Relaxed structures: Cd4Zn2S5Se

In Cd4Zn2S5Se, one Cd atom in 12 (site 1 of 4) was replaced by Sb or Au. All runs used one cell of 36 atoms, in which the atoms and the lattice relaxed.

Cd4Zn2S5Se (P3m1), relaxed in r2SCAN (VASP):
{"group": "P3m1", "cell": {"a": 4.056, "c": 20.168}, "sites": [["Cd", "1a", 0, 0, 0.0036], ["Cd", "1a", 0, 0, 0.4959], ["Cd", "1c", "2/3", "1/3", 0.1757], ["Cd", "1c", "2/3", "1/3", 0.6684], ["S", "1a", 0, 0, 0.1287], ["S", "1a", 0, 0, 0.6214], ["S", "1b", "1/3", "2/3", 0.4499], ["S", "1c", "2/3", "1/3", 0.3017], ["S", "1c", "2/3", "1/3", 0.7944], ["Se", "1b", "1/3", "2/3", 0.9482], ["Zn", "1b", "1/3", "2/3", 0.3348], ["Zn", "1b", "1/3", "2/3", 0.8272]]}

Cd4Zn2S5Se (P3m1), relaxed in PBEsol (Quantum ESPRESSO):
{"group": "P3m1", "cell": {"a": 4.026, "c": 19.995}, "sites": [["Cd", "1a", 0, 0, 0.504], ["Cd", "1a", 0, 0, 0.996], ["Cd", "1b", "1/3", "2/3", 0.3317], ["Cd", "1b", "1/3", "2/3", 0.8244], ["S", "1a", 0, 0, 0.3785], ["S", "1a", 0, 0, 0.8711], ["S", "1b", "1/3", "2/3", 0.2056], ["S", "1b", "1/3", "2/3", 0.6983], ["S", "1c", "2/3", "1/3", 0.55], ["Se", "1c", "2/3", "1/3", 0.0516], ["Zn", "1c", "2/3", "1/3", 0.1732], ["Zn", "1c", "2/3", "1/3", 0.6656]]}

Sb substituting for Cd (site 1 of 4) in Cd4Zn2S5Se (P3m1), 1 in 12, spin-polarized, relaxed in r2SCAN (VASP):
{"group": "P31m", "cell": {"a": 6.99, "c": 20.559}, "sites": [["Cd", "1a", 0, 0, 0.5031], ["Cd", "2b", "1/3", "2/3", 0.5043], ["Cd", "2b", "1/3", "2/3", 0.9983], ["Cd", "3c", 0, 0.6515, 0.8194], ["Cd", "3c", 0, 0.6661, 0.334], ["S", "1a", 0, 0, 0.3798], ["S", "1a", 0, 0, 0.8479], ["S", "2b", "1/3", "2/3", 0.3806], ["S", "2b", "1/3", "2/3", 0.8746], ["S", "3c", 0, 0.3321, 0.5498], ["S", "3c", 0, 0.6625, 0.6957], ["S", "3c", 0, 0.6666, 0.2095], ["Sb", "1a", 0, 0, 0.9822], ["Se", "3c", 0, 0.3277, 0.0575], ["Zn", "3c", 0, 0.3329, 0.6629], ["Zn", "3c", 0, 0.333, 0.1784]]}

Sb substituting for Cd (site 1 of 4) in Cd4Zn2S5Se (P3m1), 1 in 12, spin-polarized, relaxed in PBEsol (Quantum ESPRESSO):
{"group": "P31m", "cell": {"a": 6.939, "c": 20.372}, "sites": [["Cd", "1a", 0, 0, 0.5029], ["Cd", "2b", "1/3", "2/3", 0.5042], ["Cd", "2b", "1/3", "2/3", 0.9978], ["Cd", "3c", 0, 0.6514, 0.8194], ["Cd", "3c", 0, 0.6661, 0.3341], ["S", "1a", 0, 0, 0.3797], ["S", "1a", 0, 0, 0.8479], ["S", "2b", "1/3", "2/3", 0.3805], ["S", "2b", "1/3", "2/3", 0.8742], ["S", "3c", 0, 0.332, 0.5496], ["S", "3c", 0, 0.6623, 0.6957], ["S", "3c", 0, 0.6669, 0.2096], ["Sb", "1a", 0, 0, 0.982], ["Se", "3c", 0, 0.3281, 0.0574], ["Zn", "3c", 0, 0.3313, 0.6633], ["Zn", "3c", 0, 0.3338, 0.1789]]}

Au substituting for Cd (site 1 of 4) in Cd4Zn2S5Se (P3m1), 1 in 12, spin-polarized, relaxed in r2SCAN (VASP):
{"group": "P31m", "cell": {"a": 6.982, "c": 20.25}, "sites": [["Au", "1a", 0, 0, 0.9851], ["Cd", "1a", 0, 0, 0.5035], ["Cd", "2b", "1/3", "2/3", 0.5043], ["Cd", "2b", "1/3", "2/3", 0.9988], ["Cd", "3c", 0, 0.6631, 0.8247], ["Cd", "3c", 0, 0.6659, 0.3312], ["S", "1a", 0, 0, 0.3785], ["S", "1a", 0, 0, 0.8684], ["S", "2b", "1/3", "2/3", 0.3793], ["S", "2b", "1/3", "2/3", 0.874], ["S", "3c", 0, 0.3328, 0.5509], ["S", "3c", 0, 0.6656, 0.2056], ["S", "3c", 0, 0.6657, 0.699], ["Se", "3c", 0, 0.3171, 0.0514], ["Zn", "3c", 0, 0.3327, 0.1722], ["Zn", "3c", 0, 0.3329, 0.6656]]}

Au substituting for Cd (site 1 of 4) in Cd4Zn2S5Se (P3m1), 1 in 12, spin-polarized, relaxed in PBEsol (Quantum ESPRESSO):
{"group": "P31m", "cell": {"a": 6.932, "c": 20.062}, "sites": [["Au", "1a", 0, 0, 0.9867], ["Cd", "1a", 0, 0, 0.5034], ["Cd", "2b", "1/3", "2/3", 0.5041], ["Cd", "2b", "1/3", "2/3", 0.9982], ["Cd", "3c", 0, 0.6643, 0.8247], ["Cd", "3c", 0, 0.666, 0.3313], ["S", "1a", 0, 0, 0.3784], ["S", "1a", 0, 0, 0.8692], ["S", "2b", "1/3", "2/3", 0.379], ["S", "2b", "1/3", "2/3", 0.8736], ["S", "3c", 0, 0.3328, 0.5506], ["S", "3c", 0, 0.6657, 0.2056], ["S", "3c", 0, 0.6658, 0.699], ["Se", "3c", 0, 0.3178, 0.0511], ["Zn", "3c", 0, 0.3325, 0.1726], ["Zn", "3c", 0, 0.3328, 0.666]]}
